Relaxed structures: AgInSbS4

In AgInSbS4, one S atom in 16 (next to 1 Ag, 1 In and 2 Sb) was replaced by P or Br. All runs used one cell of 28 atoms, in which the atoms and the lattice relaxed.

AgInSbS4 (Imma), relaxed in HSEsol (our DFT code):
{"group": "Imma", "cell": {"a": 7.49, "b": 7.609, "c": 10.994}, "sites": [["Ag", "4e", 0, 0.25, 0.619], ["In", "4a", 0, 0, 0], ["S", "8h", 0, 0.0073, 0.2407], ["S", "8i", 0.2334, 0.25, 0.0129], ["Sb", "4c", 0.25, 0.25, 0.25]]}

AgInSbS4 (Imma), relaxed in LDA (CP2K):
{"group": "Imma", "cell": {"a": 7.509, "b": 7.579, "c": 10.929}, "sites": [["Ag", "4e", 0, 0.25, 0.6186], ["In", "4a", 0, 0, 0], ["S", "8h", 0, 0.0031, 0.2418], ["S", "8i", 0.2345, 0.25, 0.0095], ["Sb", "4c", 0.25, 0.25, 0.25]]}

P substituting for S (next to 1 Ag, 1 In and 2 Sb) in AgInSbS4 (Imma), 1 in 16, relaxed in r2SCAN (our DFT code):
28
Lattice="-7.6232 0 0 0 -7.7013 0.0256 0 -0.0366 11.0209" pbc="T T T"
In 0 -7.658 0.039
In 0 -3.83 0.036
S -5.825 -1.865 0.178
S -1.798 -1.865 0.178
Ag -3.812 -5.875 1.383
P 0 -3.788 2.662
S 0 -0.117 2.732
S -3.812 -3.746 2.805
Sb -5.767 -1.993 2.757
Sb -1.856 -1.993 2.757
S -3.812 -0.185 2.826
Ag 0 -5.633 4.168
S -5.584 -1.951 5.341
S -2.039 -1.951 5.341
In -3.812 -3.899 5.527
In -3.812 -0.018 5.513
S -5.586 -5.809 5.612
S -2.037 -5.809 5.612
Ag 0 -1.968 6.808
S -3.812 -7.674 8.182
S -3.812 -3.921 8.18
Sb -5.721 -5.805 8.295
Sb -1.902 -5.805 8.295
S 0 -7.697 8.4
S 0 -3.901 8.412
Ag -3.812 -1.932 9.719
S -5.835 -5.802 10.937
S -1.788 -5.802 10.937

P substituting for S (next to 1 Ag, 1 In and 2 Sb) in AgInSbS4 (Imma), 1 in 16, relaxed in PBEsol (our DFT code):
28
Lattice="-7.5328 0 0 0 -7.6333 0.0225 0 -0.032 10.9594" pbc="T T T"
In 0 -7.596 0.04
In 0 -3.792 0.037
S -5.745 -1.855 0.149
S -1.787 -1.855 0.149
Ag -3.766 -5.806 1.368
P 0 -3.796 2.648
Sb -5.696 -1.979 2.74
Sb -1.836 -1.979 2.74
S 0 -0.081 2.707
S -3.766 -3.753 2.8
S -3.766 -0.136 2.811
Ag 0 -5.628 4.152
S -5.535 -1.926 5.333
S -1.998 -1.926 5.333
In -3.766 -7.648 5.493
In -3.766 -3.845 5.499
S -5.539 -5.747 5.594
S -1.994 -5.747 5.594
Ag 0 -1.947 6.782
S -3.766 -7.618 8.141
Sb -5.651 -5.75 8.244
Sb -1.882 -5.75 8.244
S -3.766 -3.867 8.151
S 0 -7.633 8.332
S 0 -3.859 8.342
Ag -3.766 -1.904 9.658
S -5.749 -5.746 10.867
S -1.784 -5.746 10.867

P substituting for S (next to 1 Ag, 1 In and 2 Sb) in AgInSbS4 (Imma), 1 in 16, relaxed in HSE06 (our DFT code) (doubtful: the cells may differ in a second way, such as a distortion that only some of them made, so their differences needn't come from the stated change):
28
Lattice="-7.6206 0 0 0 -7.7151 0.0219 0 -0.0314 11.0039" pbc="T T T"
In 0 -7.67 0.023
In 0 -3.843 0.034
S -5.821 -1.864 0.221
S -1.8 -1.864 0.221
Ag -3.81 -5.889 1.379
P 0 -3.764 2.657
Sb -5.763 -1.996 2.749
Sb -1.858 -1.996 2.749
S 0 -0.16 2.732
S -3.81 -3.708 2.789
S -3.81 -0.243 2.81
Ag 0 -5.65 4.156
S -5.565 -1.946 5.292
S -2.055 -1.946 5.292
In -3.81 -7.708 5.537
In -3.81 -3.918 5.524
S -5.566 -5.813 5.575
S -2.055 -5.813 5.575
Ag 0 -1.966 6.767
S -3.81 -7.645 8.167
S -3.81 -3.957 8.163
Sb -5.738 -5.808 8.287
Sb -1.883 -5.808 8.287
S 0 -3.866 8.439
S 0 -0.024 8.396
Ag -3.81 -1.932 9.691
S -5.847 -5.81 10.923
S -1.774 -5.81 10.923

P substituting for S (next to 1 Ag, 1 In and 2 Sb) in AgInSbS4 (Imma), 1 in 16, relaxed in HSEsol (our DFT code) (doubtful: the cells may differ in a second way, such as a distortion that only some of them made, so their differences needn't come from the stated change):
28
Lattice="-7.5377 0 0 0 -7.6221 0.023 0 -0.0329 10.8817" pbc="T T T"
In 0 -7.573 0.027
In 0 -3.788 0.028
S -5.751 -1.839 0.205
S -1.787 -1.839 0.205
Ag -3.769 -5.821 1.375
P 0 -3.734 2.629
Sb -5.699 -1.974 2.719
Sb -1.839 -1.974 2.719
S 0 -0.145 2.704
S -3.769 -3.682 2.759
S -3.769 -0.228 2.779
Ag 0 -5.604 4.103
S -5.512 -1.923 5.246
S -2.026 -1.923 5.246
In -3.769 -7.617 5.48
S -5.515 -5.744 5.51
S -2.023 -5.744 5.51
In -3.769 -3.868 5.465
Ag 0 -1.942 6.679
S -3.769 -7.568 8.087
S -3.769 -3.897 8.082
Sb -5.676 -5.739 8.194
Sb -1.862 -5.739 8.194
S 0 -3.808 8.33
S 0 -0.039 8.294
Ag -3.769 -1.91 9.592
S -5.774 -5.737 10.811
S -1.764 -5.737 10.811

P substituting for S (next to 1 Ag, 1 In and 2 Sb) in AgInSbS4 (Imma), 1 in 16, relaxed in LDA (CP2K):
28
Lattice="-7.5036 0 0 0 -7.5756 0.0203 0 -0.0287 10.9006" pbc="T T T"
In 0 -7.544 0.039
In 0 -3.765 0.04
S -5.729 -1.848 0.129
S -1.775 -1.848 0.129
Ag -3.752 -5.751 1.341
P 0 -3.775 2.636
Sb -5.673 -1.966 2.727
Sb -1.83 -1.966 2.727
S 0 -0.062 2.682
S -3.752 -3.746 2.797
S -3.752 -0.106 2.802
Ag 0 -5.606 4.137
S -5.511 -1.906 5.321
S -1.993 -1.906 5.321
In -3.752 -7.585 5.453
In -3.752 -3.807 5.471
S -5.517 -5.697 5.557
S -1.987 -5.697 5.557
Ag 0 -1.93 6.739
S -3.752 -7.571 8.088
S -3.752 -3.824 8.107
Sb -5.628 -5.705 8.195
Sb -1.876 -5.705 8.195
S 0 -7.582 8.286
S 0 -3.821 8.296
Ag -3.752 -1.885 9.617
S -5.73 -5.701 10.812
S -1.774 -5.701 10.812

Br substituting for S (next to 1 Ag, 1 In and 2 Sb) in AgInSbS4 (Imma), 1 in 16, relaxed in r2SCAN (our DFT code):
28
Lattice="-7.7185 0 0 0 -7.6931 -0.0377 0 0.0541 11.1769" pbc="T T T"
S -5.946 -1.895 0.067
S -1.773 -1.895 0.067
Ag -3.859 -5.679 1.222
S 0 0.002 2.627
Br 0 -4.112 2.66
Sb -5.727 -1.832 2.779
Sb -1.992 -1.832 2.779
S -3.859 -3.779 2.91
S -3.859 -0.04 2.87
Ag 0 -6.265 4.605
In -3.859 -3.765 5.536
S -5.628 -1.856 5.503
S -2.091 -1.856 5.503
S -5.614 -5.744 5.733
S -2.105 -5.744 5.733
In -3.859 0.008 5.697
Ag 0 -1.773 6.874
S -3.859 -3.875 8.246
S -3.859 -7.547 8.334
S 0 -3.868 8.348
S 0 -7.533 8.435
Sb -5.774 -5.711 8.358
Sb -1.945 -5.711 8.358
Ag -3.859 -1.939 9.845
S -5.934 -5.664 10.971
S -1.784 -5.664 10.971
In 0 -3.711 10.973
In 0 -7.609 11.122

Br substituting for S (next to 1 Ag, 1 In and 2 Sb) in AgInSbS4 (Imma), 1 in 16, relaxed in PBEsol (our DFT code):
28
Lattice="-7.6195 0 0 0 -7.6336 -0.0284 0 0.0406 11.0888" pbc="T T T"
S -5.849 -1.876 0.07
S -1.771 -1.876 0.07
Ag -3.81 -5.668 1.243
S 0 0.008 2.627
Br 0 -4.062 2.683
Sb -5.661 -1.824 2.754
Sb -1.959 -1.824 2.754
S -3.81 -0.013 2.849
S -3.81 -3.77 2.866
Ag 0 -6.197 4.558
In -3.81 -3.753 5.491
S -5.58 -1.858 5.452
S -2.04 -1.858 5.452
In -3.81 -0.006 5.647
S -5.553 -5.714 5.681
S -2.066 -5.714 5.681
Ag 0 -1.774 6.829
S -3.81 -3.818 8.178
S -3.81 -7.538 8.273
Sb -5.697 -5.678 8.301
Sb -1.922 -5.678 8.301
S 0 -3.819 8.276
S 0 -7.518 8.376
Ag -3.81 -1.93 9.757
S -5.845 -5.628 10.927
S -1.775 -5.628 10.927
In 0 -3.694 10.877
In 0 -7.552 11.036

Br substituting for S (next to 1 Ag, 1 In and 2 Sb) in AgInSbS4 (Imma), 1 in 16, relaxed in HSE06 (our DFT code) (doubtful: the cells may differ in a second way, such as a distortion that only some of them made, so their differences needn't come from the stated change):
28
Lattice="-7.8498 0 0 0 -7.6985 -0.0238 0 0.0346 11.029" pbc="T T T"
In 0 -7.667 0.008
S -6.086 -1.878 -0.006
S -1.764 -1.878 -0.006
Ag -3.925 -5.705 1.189
Br 0 -4.111 2.583
S 0 -0.036 2.615
Sb -5.811 -1.85 2.756
Sb -2.038 -1.85 2.756
S -3.925 -3.798 2.901
S -3.925 -0.067 2.856
Ag 0 -6.224 4.593
In -3.925 -3.765 5.466
S -5.684 -1.866 5.495
S -2.166 -1.866 5.495
In -3.925 -0.007 5.59
S -5.68 -5.758 5.695
S -2.17 -5.758 5.695
Ag 0 -1.805 6.793
S -3.925 -4.02 8.21
S 0 -4.016 8.182
S -3.925 -7.455 8.285
S 0 -7.438 8.281
Sb -5.874 -5.741 8.257
Sb -1.976 -5.741 8.257
Ag -3.925 -1.953 9.71
S -6.069 -5.674 10.798
S -1.781 -5.674 10.798
In 0 -3.692 10.82

Br substituting for S (next to 1 Ag, 1 In and 2 Sb) in AgInSbS4 (Imma), 1 in 16, relaxed in HSEsol (our DFT code) (doubtful: the cells may differ in a second way, such as a distortion that only some of them made, so their differences needn't come from the stated change):
28
Lattice="-7.7711 0 0 0 -7.6117 -0.0269 0 0.0393 10.86" pbc="T T T"
In 0 -7.571 0.004
Ag -3.886 -5.662 1.158
Br 0 -4.081 2.558
S 0 -0.029 2.591
Sb -5.76 -1.839 2.707
Sb -2.011 -1.839 2.707
S -3.886 -3.773 2.837
S -3.886 -0.059 2.798
Ag 0 -6.159 4.542
In -3.886 -3.715 5.382
S -5.635 -1.842 5.426
S -2.136 -1.842 5.426
In -3.886 -0.002 5.495
S -5.627 -5.687 5.587
S -2.144 -5.687 5.587
Ag 0 -1.774 6.697
S 0 -3.953 8.042
S 0 -7.361 8.149
Sb -5.814 -5.671 8.128
Sb -1.957 -5.671 8.128
S -3.886 -3.956 8.089
S -3.886 -7.377 8.162
Ag -3.886 -1.923 9.548
S -6.001 -5.599 10.653
S -1.77 -5.599 10.653
In 0 -3.641 10.653
S -6.017 -1.811 10.838
S -1.754 -1.811 10.838

Br substituting for S (next to 1 Ag, 1 In and 2 Sb) in AgInSbS4 (Imma), 1 in 16, relaxed in LDA (CP2K):
28
Lattice="-7.5877 0 0 0 -7.5784 -0.0284 0 0.0405 11.0227" pbc="T T T"
S -5.826 -1.86 0.06
S -1.762 -1.86 0.06
Ag -3.794 -5.636 1.232
S 0 -7.564 2.582
Br 0 -4.044 2.676
Sb -5.639 -1.814 2.737
Sb -1.949 -1.814 2.737
S -3.794 -3.758 2.849
S -3.794 0.001 2.84
Ag 0 -6.149 4.532
S -5.555 -1.848 5.427
S -2.032 -1.848 5.427
In -3.794 -3.728 5.458
S -5.527 -5.672 5.633
S -2.061 -5.672 5.633
In -3.794 -0.004 5.612
Ag 0 -1.764 6.776
S -3.794 -3.774 8.124
S -3.794 -7.499 8.218
S 0 -3.775 8.228
S 0 -7.478 8.33
Sb -5.673 -5.636 8.251
Sb -1.914 -5.636 8.251
Ag -3.794 -1.911 9.708
In 0 -3.665 10.81
S -5.824 -5.584 10.878
S -1.763 -5.584 10.878
In 0 -7.493 10.968
